Relaxed structures: BaAl2PbO6

In BaAl2PbO6, every Ba atom was replaced by Mg, Ca or Sr. Each began in the structure of BaAl2PbO6, and the atoms and the lattice relaxed within its symmetry.

BaAl2PbO6 (P4/mmm), unstable to distortion according to a learned potential, relaxed in PBE (VASP):
{"group": "P4/mmm", "cell": {"a": 3.901, "c": 7.611}, "sites": [["Al", "2g", 0, 0, 0.2445], ["Ba", "1d", 0.5, 0.5, 0.5], ["O", "1a", 0, 0, 0], ["O", "1b", 0, 0, 0.5], ["O", "4i", 0, 0.5, 0.2341], ["Pb", "1c", 0.5, 0.5, 0]]}

BaAl2PbO6 (P4/mmm), unstable to distortion according to a learned potential, relaxed in r2SCAN+rVV10 (VASP):
{"group": "P4/mmm", "cell": {"a": 3.835, "c": 7.469}, "sites": [["Al", "2g", 0, 0, 0.244], ["Ba", "1d", 0.5, 0.5, 0.5], ["O", "1a", 0, 0, 0], ["O", "1b", 0, 0, 0.5], ["O", "4i", 0, 0.5, 0.2286], ["Pb", "1c", 0.5, 0.5, 0]]}

MgAl2PbO6 (P4/mmm), unstable to distortion according to a learned potential, relaxed in r2SCAN+rVV10 (VASP):
{"group": "P4/mmm", "cell": {"a": 3.679, "c": 7.449}, "sites": [["Al", "2g", 0, 0, 0.258], ["Mg", "1d", 0.5, 0.5, 0.5], ["O", "1a", 0, 0, 0], ["O", "1b", 0, 0, 0.5], ["O", "4i", 0, 0.5, 0.2583], ["Pb", "1c", 0.5, 0.5, 0]]}

CaAl2PbO6 (P4/mmm), unstable to distortion according to a learned potential, relaxed in r2SCAN+rVV10 (VASP):
{"group": "P4/mmm", "cell": {"a": 3.719, "c": 7.439}, "sites": [["Al", "2g", 0, 0, 0.2529], ["Ca", "1d", 0.5, 0.5, 0.5], ["O", "1a", 0, 0, 0], ["O", "1b", 0, 0, 0.5], ["O", "4i", 0, 0.5, 0.246], ["Pb", "1c", 0.5, 0.5, 0]]}

SrAl2PbO6 (P4/mmm), unstable to distortion according to a learned potential, relaxed in r2SCAN+rVV10 (VASP):
{"group": "P4/mmm", "cell": {"a": 3.771, "c": 7.434}, "sites": [["Al", "2g", 0, 0, 0.2488], ["O", "1a", 0, 0, 0], ["O", "1b", 0, 0, 0.5], ["O", "4i", 0, 0.5, 0.238], ["Pb", "1c", 0.5, 0.5, 0], ["Sr", "1d", 0.5, 0.5, 0.5]]}

SrAl2PbO6 (P4/mmm), held on the lattice of BaAl2PbO6, relaxed in PBE (VASP):
{"group": "P4/mmm", "cell": {"a": 3.901, "c": 7.611}, "sites": [["Al", "2g", 0, 0, 0.2494], ["O", "1a", 0, 0, 0], ["O", "1b", 0, 0, 0.5], ["O", "4i", 0, 0.5, 0.2462], ["Pb", "1c", 0.5, 0.5, 0], ["Sr", "1d", 0.5, 0.5, 0.5]]}

SrAl2PbO6 (P4/mmm), held on the lattice of BaAl2PbO6, relaxed in r2SCAN+rVV10 (VASP):
{"group": "P4/mmm", "cell": {"a": 3.835, "c": 7.468}, "sites": [["Al", "2g", 0, 0, 0.2481], ["O", "1a", 0, 0, 0], ["O", "1b", 0, 0, 0.5], ["O", "4i", 0, 0.5, 0.2387], ["Pb", "1c", 0.5, 0.5, 0], ["Sr", "1d", 0.5, 0.5, 0.5]]}
